Computed properties of Ba2Sc2Au2Te3Se3 (Pm)

Ba2Sc2Au2Te3Se3 was derived from BaScAuTe3 (P21/m) by replacing 50% of the Te by Se in an ordered pattern.

The geometry is from HSE06 (VASP, 520 eV cutoff) under symmetry constraints. Values from r2SCAN (VASP) and the machine-learned potential PET-MAD-S 1.6 follow a separate relaxation.

Computing times, on virtual CPUs of a shared Intel Xeon server
Method | k-points | One run
HSE06 (VASP) | 2×3×2 | not given
r2SCAN (VASP) | 3×6×3 | not given
LAK (VASP) | 3×6×3 | not given
TASK (GPAW) | 3×6×3 | 11 min on 4 CPUs
N12-SX (VASP) | 2×3×2 | not given
PET-MAD-S 1.6 | n/a | under 1 s on 1 CPU
One run is the wall time to compute the 12-atom cell from scratch, at fixed geometry with those k-points, plus any analysis of its bands, orbitals and charges, which differs between methods. Semilocal runs correct the energies, forces and stresses of HSE06 (VASP) for a coarse k-mesh, and a single run's time leaves them out.

Spin-orbit coupling is left out of the properties listed below, though the crystal holds Te. The HSE06 k-mesh is coarse, which can put its gap about 0.1 eV off.

Method | Band gap (eV) | Formation energy (eV/atom) | Volume per atom (Å³) | Bulk modulus (GPa)
HSE06 | 1.21 | −1.410 | 28.87 | n/a
r2SCAN | 0.76 | −1.419 | 29.07 | n/a
PET-MAD-S 1.6 | n/a | −1.444 | 29.20 | 44

In HSE06 the gap is indirect; the valence edge is mainly Te p and Se p. PBEsol in the program Quantum ESPRESSO disagrees on the band gap, giving 0.29 eV.

At 0 K, PET-MAD-S 1.6 finds no imaginary vibration in a supercell of 24 atoms. Its HSE06 energy of mixing from BaScAuTe3 and BaScAuSe3 in the P21/m structure is +54 meV/atom.

data_Ba2Sc2Au2Te3Se3
_symmetry_space_group_name_H-M 'Pm'
_symmetry_Int_Tables_number 6
_cell_length_a 8.731
_cell_length_b 4.243
_cell_length_c 9.776
_cell_angle_alpha 90
_cell_angle_beta 106.93
_cell_angle_gamma 90
loop_
_atom_site_label
_atom_site_fract_x
_atom_site_fract_y
_atom_site_fract_z
Sc1 0.6951 0.5 0.1689
Sc2 0.3154 0 0.831
Te1 0.0991 0.5 0.8781
Se1 0.89 0 0.1342
Te2 0.554 0.5 0.8521
Te3 0.4515 0 0.1509
Se2 0.7497 0.5 0.4532
Se3 0.2555 0 0.5435
Ba1 0.1981 0.5 0.2678
Ba2 0.7831 0 0.7172
Au1 0.0901 0.5 0.5986
Au2 0.9182 0 0.4045